Computed properties of Cd4Hg2SeSTe4 (C2)

Cd4Hg2SeSTe4 was built from Cd2HgSTe2 (Imm2; itself made from CdTe by substitution) by replacing 50% of the S by Se in an ordered pattern.

Method
We optimised the atoms and lattice with plane-wave r2SCAN in VASP, keeping the symmetry. We then ran the hybrid PBE0 (VASP) on the result. For comparison we relaxed it with PBEsol (VASP).

Computing times, on virtual CPUs of a shared Intel Xeon server
Method | k-points | One run
r2SCAN (VASP) | 4×4×4 | not given
r2SCAN (GPAW) | 4×4×4 | 6.3 min on 8 CPUs
PBEsol (VASP) | 4×4×4 | not given
rSCAN (VASP) | 4×4×4 | not given
PBE0 (VASP) | 2×2×2 | not given
One run is the wall time to compute the 12-atom cell from scratch, at fixed geometry with those k-points, plus any analysis of its bands, orbitals and charges, which differs between methods.

Spin-orbit coupling is left out of the properties listed below, though the crystal holds Hg and Te. The formation energy's elemental references include the S8 molecule.

Structure
The crystal is monoclinic, C2 (No. 5), with a = 6.412 Å, b = 19.011 Å, c = 6.412 Å, β = 90.0°. Its sites are Se 2a (0, 0.3353, 0); S 2b (0, 0.8344, 1/2); Cd 4c (0.249, 0.5830, 0.246), 4c (0.257, 0.4062, 0.741); Te 2a (0, 0.9942, 0), 2b (0, 0.4953, 1/2), 2a (0, 0.6725, 0), 2b (0, 0.1708, 1/2); Hg 4c (0.254, 0.2597, 0.257). Hg has 1 S at 2.63, 1 Se at 2.73 and 2 Te at 2.82 Å.

Properties
Property | r2SCAN | PBE0 | PBEsol
Band gap (eV) | 0.45 | 1.50 | 0.02
Formation energy (eV/atom) | −0.459 | n/a | −0.323
Volume per atom (Å³) | 32.57 | n/a | 31.68
Harmonic-mean electron mass (m_e) | 0.050 | n/a | n/a
Harmonic-mean hole mass (m_e) | 0.14 | n/a | n/a

In r2SCAN the gap is direct in this ordered cell; the valence edge is mainly Te p; the conduction edge is mainly Cd s, Hg s and Te s.

Stability
At 0 K, the machine-learned potential PET-MAD-S 1.6 finds no imaginary vibration in a supercell of 48 atoms.